Relaxed structures: Hf2ZrS6

One point defect at a time was put into a sheet of Hf2ZrS6: Hf vacancy; Zr vacancy. The perfect cell has 36 atoms. Its lattice was held, and the atoms relaxed.

A neutral Hf vacancy in a sheet of Hf2ZrS6, 36-atom cell, spin-polarized, relaxed in PBEsol (GPAW) (doubtful: the cell's symmetry or starting geometry may have kept it from a lower structure):
35
Lattice="12.5008 0 0 -6.2504 10.826 0 0 0 15.9133" pbc="T T F"
S 10.413 0.012 6.496
S 7.316 1.792 6.495
S 10.397 3.609 6.497
S 1.04 5.44 6.495
S 7.303 5.431 6.497
S -2.073 7.199 6.497
S 4.179 7.215 6.496
S 1.033 9.012 6.496
S 7.27 9.007 6.495
S 4.16 0.048 6.619
S 1.086 1.786 6.619
S 4.129 3.579 6.619
Hf 0.01 0.006 7.957
Hf 6.241 0.006 7.957
Hf 9.376 1.81 7.957
Zr 0.026 3.594 7.957
Zr 6.224 3.594 7.957
Hf -3.125 5.413 7.957
Hf 3.125 5.402 7.957
Hf -0.005 7.215 7.957
Hf 6.255 7.215 7.957
Zr 3.125 9.022 7.957
Zr -3.125 9.052 7.957
S 2.09 0.048 9.294
S 5.164 1.786 9.294
S 2.122 3.579 9.294
S 8.338 0.012 9.417
S 11.435 1.792 9.418
S 8.354 3.609 9.416
S -1.052 5.431 9.416
S 5.21 5.44 9.418
S 2.071 7.215 9.417
S 8.324 7.199 9.416
S -1.019 9.007 9.418
S 5.217 9.012 9.417

A neutral Zr vacancy in a sheet of Hf2ZrS6, 36-atom cell, relaxed in PBEsol (GPAW):
35
Lattice="12.5008 0 0 -6.2504 10.826 0 0 0 15.9133" pbc="T T F"
S 1.144 5.616 6
S 4.249 3.46 6.388
S -2.276 7.227 6.388
S 4.213 7.353 6.386
S 1.113 9.142 6.386
S 7.215 5.443 6.471
S -2.041 10.787 6.471
S 7.498 1.806 6.698
S 7.168 9.214 6.698
S 10.524 0.211 6.813
S 1.002 2.226 7.162
S -1.721 3.799 7.162
Hf 3.032 5.391 7.488
Hf 0.005 7.139 7.488
Hf 3.321 1.686 7.966
Zr 6.237 3.612 7.966
Hf 9.153 5.537 7.966
Hf 6.151 7.27 7.966
Zr -3.139 9.025 7.966
Zr 3.112 9.025 7.966
Hf 0.073 10.779 7.966
Hf -0.031 0.084 8.445
Hf 9.442 1.832 8.445
S 1.694 3.425 8.77
S -1.029 4.997 8.77
S 1.95 7.012 9.12
S 4.976 5.417 9.235
S -0.944 8.836 9.235
S 5.259 1.78 9.462
S 8.225 3.763 9.544
S 8.265 7.262 9.462
S 5.11 8.907 9.546
S 2.011 10.696 9.546
S -4.001 10.822 9.544
S 11.33 1.608 9.933
